Cubic Ni2B from first principles

Ni2B was derived from Ag2B (Pnnm; itself made from Pd2B by substitution) by replacing Ag by In, then replacing In by Ni.

How was it computed?
PBE: plane-wave DFT (VASP), gave the structure
MACE-MPA-0: machine-learned potential, relaxed for itself

Computing times, on virtual CPUs of a shared server
Method | k-points | One run
PBE (VASP) | 8×7×11 | 97 s on 1 CPU
MACE-MPA-0 | n/a | under 1 s on 1 CPU
One run is the wall time to compute the 6-atom cell from scratch, at fixed geometry with those k-points, plus any analysis of its bands, orbitals and charges, which differs between methods.

The cell's proportions changed by 57% as it relaxed. The density of states is a broadened average over interpolated bands, and can be 20% or more from the value at the Fermi level itself. The orbitals' densities at the program's own Fermi level add up to more than the PBE density of states. Two such values in three are over 10% too low, and some by half. The properties listed below are for a state with no moment on Ni.

What does the calculation predict?
Method | Formation energy (eV/atom) | Volume per atom (Å³) | Bulk modulus (GPa) | Density of states within 0.4 eV of E_F (states/eV per atom)
PBE | −0.244 | 9.58 | n/a | 0.37
MACE-MPA-0 | −0.264 | 9.44 | 210 | n/a

It has no band gap in PBE, and the states at the Fermi level are mainly Ni d.

What has been measured?
A sample of this composition has been made, with a cell that fits I4/mcm (Shahbazi et al., 2018).

What is known of its stability?
At 0 K, MACE-MPA-0 finds no imaginary vibration in a supercell of 48 atoms.

Where are the atoms?
The crystal is cubic (Fm-3m). Its 6-atom cell in POSCAR format:
Ni2B
1.0
4.8619 0 0
0 3.4379 0
0 0 3.4379
B Ni
2 4
Direct
0.5 0.5 0.5
0 0 0
0.75 0 0.5
0.25 0 0.5
0.75 0.5 0
0.25 0.5 0